Relaxed structures: AgIn2

In AgIn2, every Ag atom was replaced by Pd or Au. Each began in the structure of AgIn2, and the atoms and the lattice relaxed within its symmetry.

AgIn2 (I4/mcm), relaxed in r2SCAN+rVV10 (VASP) (doubtful: the k-mesh, or the interpolation on it, may be too coarse):
{"group": "I4/mcm", "cell": {"a": 6.821, "c": 5.689}, "sites": [["Ag", "4a", 0, 0, 0.25], ["In", "8h", 0.1549, 0.3451, 0.5]]}

AgIn2 (I4/mcm), relaxed in HSE12 (our DFT code) (doubtful: differences from other cells or methods may come from unequal k-meshes, smearings or other settings):
{"group": "I4/mcm", "cell": {"a": 6.951, "c": 5.602}, "sites": [["Ag", "4a", 0, 0, 0.25], ["In", "8h", 0.1553, 0.3447, 0]]}

PdIn2 (I4/mcm), relaxed in r2SCAN+rVV10 (VASP):
{"group": "I4/mcm", "cell": {"a": 6.549, "c": 5.681}, "sites": [["In", "8h", 0.1665, 0.3335, 0.5], ["Pd", "4a", 0, 0, 0.25]]}

PdIn2 (I4/mcm), relaxed in HSE12 (our DFT code) (doubtful: differences from other cells or methods may come from unequal k-meshes, smearings or other settings):
{"group": "I4/mcm", "cell": {"a": 6.534, "c": 5.779}, "sites": [["In", "8h", 0.1697, 0.3303, 0.5], ["Pd", "4a", 0, 0, 0.25]]}

AuIn2 (I4/mcm), relaxed in TM (VASP):
{"group": "I4/mcm", "cell": {"a": 6.751, "c": 5.669}, "sites": [["Au", "4a", 0, 0, 0.25], ["In", "8h", 0.1541, 0.3459, 0.5]]}
